Trigonal Zr2Cr3Ir from first principles

This crystal was modelled from Zr2V3Ir (R-3m) by replacing V by Cr.

Method
We optimised the atoms and lattice with plane-wave r2SCAN in our DFT code, keeping the symmetry. For comparison we relaxed it with the hybrid HSE06 (our DFT code), PBEsol (our DFT code) and the machine-learned potential SevenNet-l3i5.

Computing times, on virtual CPUs of a shared AMD EPYC server
Method | k-points | One run
r2SCAN (our DFT code) | 9×9×9 | 51 s on 1 CPU
PBEsol (our DFT code) | 9×9×9 | 32 s on 1 CPU
r2SCAN+rVV10 (our DFT code) | 9×9×9 | 30 s on 1 CPU
mBEEF (VASP) | 9×9×9 | not given
HSE06 (our DFT code) | 7×7×7 | 39 s on 4 CPUs
SevenNet-l3i5 | n/a | under 1 s on 1 CPU
PBEsol+DMFT (w2dynamics) | 10×10×10 | not given
One run is the wall time to compute the 6-atom cell from scratch, at fixed geometry with those k-points, plus any analysis of its bands, orbitals and charges, which differs between methods. DMFT's k-points and times are for primitive cells, which can have fewer atoms, and one run covers its bands and all the iterations of its loop.

The properties listed below are for a state with no moment on Cr. HSE06 tends to make a metal's bands too wide and its moments too large, so a GGA is often nearer to measurement. The density of states is a broadened average over interpolated bands, and can be 20% or more from the value at the Fermi level itself.

Structure
{"space_group": "R-3m (No. 166, hexagonal axes)", "abc_angstrom": [4.948, 4.948, 13.03], "angles": [90, 90, 120], "sites": [["Cr", "9d", 0, 0.5, 0.5], ["Zr", "6c", 0, 0, 0.3761], ["Ir", "3a", 0, 0, 0]]}

Properties
Property | r2SCAN | HSE06 | PBEsol | SevenNet-l3i5
Formation energy (eV/atom) | −0.171 | 0.261 | −0.301 | −0.338
Volume per atom (Å³) | 15.35 | 15.11 | 15.02 | 15.67
Bulk modulus (GPa) | n/a | n/a | 217 | 183
Density of states at E_F (states/eV per atom) | 0.95 | 0.70 | 1.01 | n/a
Shear modulus (GPa) | n/a | n/a | 67 | 45
Debye temperature from elasticity (K) | n/a | n/a | 355 | 295
Highest phonon at Γ (cm⁻¹) | 320 | 326 | 328 | 321

It has no band gap in r2SCAN, and the states at the Fermi level are mainly Cr d. It has none in HSE06 either. Dynamical mean-field theory (PBEsol+DMFT in w2dynamics; U = 4.5 eV and J = 0.7 eV on Cr d) describes the paramagnet at 600 K. Such results depend on U and J. The paramagnet is a Fermi liquid. It has a mass enhancement of 1.3 and no large unscreened d moment.

Stability
At 0 K, r2SCAN finds no imaginary vibration at the zone centre.